Computed properties of Nb6InBi (Pm-3)

Nb6InBi was derived from Nb3In (Pm-3n) by replacing 50% of the In by Bi in an ordered pattern.

Method
The geometry is from r2SCAN (our DFT code, 500 eV cutoff) under symmetry constraints. Values from the hybrid HSE06 (our DFT code), PBEsol (our DFT code) and the machine-learned potential PET-OMAD-S follow a separate relaxation.

Computing times, on virtual CPUs of a shared AMD EPYC server
Method | k-points | One run
r2SCAN (our DFT code) | 7×7×7 | 27 s on 1 CPU
r2SCAN (VASP) | 7×7×7 | not given
PBEsol (our DFT code) | 7×7×7 | 15 s on 1 CPU
r2SCAN+SOC (our DFT code) | 7×7×7 | 58 s on 1 CPU
OFR2 (VASP) | 7×7×7 | not given
HSE06 (our DFT code) | 6×6×6 | 26 s on 6 CPUs
PET-OMAD-S | n/a | under 1 s on 1 CPU
PBEsol+DMFT (w2dynamics) | 8×8×8 | not given
One run is the wall time to compute the 8-atom cell from scratch, at fixed geometry with those k-points, plus any analysis of its bands, orbitals and charges, which differs between methods. DMFT's k-points and times are for primitive cells, which can have fewer atoms, and one run covers its bands and all the iterations of its loop.

HSE06 tends to make a metal's bands too wide and its moments too large, so a GGA is often nearer to measurement. The density of states is a broadened average over interpolated bands, and can be 20% or more from the value at the Fermi level itself.

Structure
The crystal is cubic (Pm-3). Its primitive cell in POSCAR format:
Nb6InBi
1.0
5.3355 0 0
0 5.3355 0
0 0 5.3355
Nb Bi In
6 1 1
Direct
0.2494 0 0.5
0.7506 0 0.5
0.5 0.7506 0
0.5 0.2494 0
0 0.5 0.7506
0 0.5 0.2494
0 0 0
0.5 0.5 0.5

Stability
At 0 K, r2SCAN finds no imaginary vibration at the zone centre, though HSE06 finds it unstable, with imaginary vibration at the zone centre (down to 112i cm⁻¹). Its r2SCAN energy of mixing from Nb3In and Nb3Bi in the Pm-3n structure is +6 meV/atom.

Properties
Property | Method and value
Formation energy (eV/atom) | r2SCAN gives −0.045, HSE06 gives −0.079, PBEsol gives −0.018, PET-OMAD-S gives −0.028
Volume per atom (Å³) | r2SCAN gives 18.99, HSE06 gives 18.75, PBEsol gives 18.49, PET-OMAD-S gives 18.49
Bulk modulus (GPa) | PBEsol gives 169, PET-OMAD-S gives 153
Density of states within 0.4 eV of E_F (states/eV per atom) | r2SCAN gives 1.07, HSE06 gives 0.89, PBEsol gives 1.13

It has no band gap in r2SCAN, and the states at the Fermi level are mainly Nb d. It has none in HSE06 either. Dynamical mean-field theory (PBEsol+DMFT in w2dynamics; U = 3 eV and J = 0.48 eV on Nb d) describes the paramagnet at 600 K. Such results depend on U and J. The paramagnet is a Fermi liquid. It has a mass enhancement of 1.1 and no large unscreened d moment.